Relaxed structures: Pt4Pd2GeSi2

A uniaxial stress strained Pt4Pd2GeSi2 along [010]. Positive strain is tensile. Indices refer to the conventional cell of the ordered crystal (Immm). On the tetragonal axes of the simpler crystal in which Pd and Pt aren't told apart, [010] is of the type <100>. The atoms and the rest of the lattice relaxed, so that the only stress is the imposed one.

Pt4Pd2GeSi2 (Immm), relaxed in PBEsol (VASP):
{"group": "Immm", "cell": {"a": 3.92, "b": 3.94, "c": 18.179}, "sites": [["Ge", "2c", 0, 0, 0.5], ["Pd", "4j", 0, 0.5, 0.0879], ["Pt", "4j", 0, 0.5, 0.2493], ["Pt", "4j", 0, 0.5, 0.4118], ["Si", "4i", 0, 0, 0.1684]]}

Pt4Pd2GeSi2 (Immm), relaxed in PBE (CP2K):
{"group": "Immm", "cell": {"a": 3.967, "b": 3.99, "c": 18.487}, "sites": [["Ge", "2c", 0, 0, 0.5], ["Pd", "4j", 0, 0.5, 0.0886], ["Pt", "4j", 0, 0.5, 0.2493], ["Pt", "4j", 0, 0.5, 0.4107], ["Si", "4i", 0, 0, 0.1689]]}

Pt4Pd2GeSi2 (Immm), -1.5% uniaxial strain along [010], relaxed in r2SCAN (VASP):
{"group": "Immm", "cell": {"a": 3.902, "b": 3.978, "c": 18.3}, "sites": [["Ge", "2c", 0, 0, 0.5], ["Pd", "4j", 0, 0.5, 0.4129], ["Pt", "4j", 0, 0.5, 0.0893], ["Pt", "4j", 0, 0.5, 0.2505], ["Si", "4i", 0, 0, 0.1686]]}

Pt4Pd2GeSi2 (Immm), -1.5% uniaxial strain along [010], relaxed in PBEsol (VASP):
{"group": "Immm", "cell": {"a": 3.881, "b": 3.958, "c": 18.24}, "sites": [["Ge", "2c", 0, 0, 0.5], ["Pd", "4j", 0, 0.5, 0.4129], ["Pt", "4j", 0, 0.5, 0.0892], ["Pt", "4j", 0, 0.5, 0.2504], ["Si", "4i", 0, 0, 0.1684]]}

Pt4Pd2GeSi2 (Immm), -1.5% uniaxial strain along [010], relaxed in PBE (CP2K):
{"group": "Immm", "cell": {"a": 3.931, "b": 4.006, "c": 18.54}, "sites": [["Ge", "2c", 0, 0, 0.5], ["Pd", "4j", 0, 0.5, 0.4121], ["Pt", "4j", 0, 0.5, 0.0902], ["Pt", "4j", 0, 0.5, 0.2504], ["Si", "4i", 0, 0, 0.1689]]}

Pt4Pd2GeSi2 (Immm), +1.5% uniaxial strain along [010], relaxed in r2SCAN (VASP):
{"group": "Immm", "cell": {"a": 3.908, "b": 4.021, "c": 18.167}, "sites": [["Ge", "2c", 0, 0, 0.5], ["Pd", "4j", 0, 0.5, 0.0884], ["Pt", "4j", 0, 0.5, 0.2491], ["Pt", "4j", 0, 0.5, 0.4126], ["Si", "4i", 0, 0, 0.1685]]}

Pt4Pd2GeSi2 (Immm), +1.5% uniaxial strain along [010], relaxed in PBEsol (VASP):
{"group": "Immm", "cell": {"a": 3.888, "b": 3.999, "c": 18.1}, "sites": [["Ge", "2c", 0, 0, 0.5], ["Pd", "4j", 0, 0.5, 0.0885], ["Pt", "4j", 0, 0.5, 0.2491], ["Pt", "4j", 0, 0.5, 0.4128], ["Si", "4i", 0, 0, 0.1683]]}

Pt4Pd2GeSi2 (Immm), +1.5% uniaxial strain along [010], relaxed in PBE (CP2K):
{"group": "Immm", "cell": {"a": 3.932, "b": 4.05, "c": 18.422}, "sites": [["Ge", "2c", 0, 0, 0.5], ["Pd", "4j", 0, 0.5, 0.0893], ["Pt", "4j", 0, 0.5, 0.2491], ["Pt", "4j", 0, 0.5, 0.4117], ["Si", "4i", 0, 0, 0.1688]]}

Pt4Pd2GeSi2 (Immm), +3% uniaxial strain along [010], relaxed in r2SCAN (VASP):
{"group": "Immm", "cell": {"a": 3.881, "b": 4.08, "c": 18.068}, "sites": [["Ge", "2c", 0, 0, 0.5], ["Pd", "4j", 0, 0.5, 0.0889], ["Pt", "4j", 0, 0.5, 0.2491], ["Pt", "4j", 0, 0.5, 0.4137], ["Si", "4i", 0, 0, 0.1683]]}

Pt4Pd2GeSi2 (Immm), +3% uniaxial strain along [010], relaxed in PBEsol (VASP):
{"group": "Immm", "cell": {"a": 3.857, "b": 4.058, "c": 18.028}, "sites": [["Ge", "2c", 0, 0, 0.5], ["Pd", "4j", 0, 0.5, 0.0891], ["Pt", "4j", 0, 0.5, 0.249], ["Pt", "4j", 0, 0.5, 0.4138], ["Si", "4i", 0, 0, 0.1682]]}

Pt4Pd2GeSi2 (Immm), +3% uniaxial strain along [010], relaxed in PBE (CP2K):
{"group": "Immm", "cell": {"a": 3.895, "b": 4.11, "c": 18.376}, "sites": [["Ge", "2c", 0, 0, 0.5], ["Pd", "4j", 0, 0.5, 0.09], ["Pt", "4j", 0, 0.5, 0.2489], ["Pt", "4j", 0, 0.5, 0.4127], ["Si", "4i", 0, 0, 0.1687]]}

Pt4Pd2GeSi2 (Immm), +3% uniaxial strain along [010], other dimensions held, relaxed in r2SCAN (VASP):
{"group": "Immm", "cell": {"a": 3.941, "b": 4.08, "c": 18.239}, "sites": [["Ge", "2c", 0, 0, 0.5], ["Pd", "4j", 0, 0.5, 0.0887], ["Pt", "4j", 0, 0.5, 0.2492], ["Pt", "4j", 0, 0.5, 0.4126], ["Si", "4i", 0, 0, 0.1686]]}

Pt4Pd2GeSi2 (Immm), +3% uniaxial strain along [010], other dimensions held, relaxed in PBEsol (VASP):
{"group": "Immm", "cell": {"a": 3.92, "b": 4.058, "c": 18.178}, "sites": [["Ge", "2c", 0, 0, 0.5], ["Pd", "4j", 0, 0.5, 0.0888], ["Pt", "4j", 0, 0.5, 0.2491], ["Pt", "4j", 0, 0.5, 0.4128], ["Si", "4i", 0, 0, 0.1684]]}

Pt4Pd2GeSi2 (Immm), +3% uniaxial strain along [010], other dimensions held, relaxed in PBE (CP2K):
{"group": "Immm", "cell": {"a": 3.967, "b": 4.11, "c": 18.485}, "sites": [["Ge", "2c", 0, 0, 0.5], ["Pd", "4j", 0, 0.5, 0.0896], ["Pt", "4j", 0, 0.5, 0.2491], ["Pt", "4j", 0, 0.5, 0.4116], ["Si", "4i", 0, 0, 0.169]]}
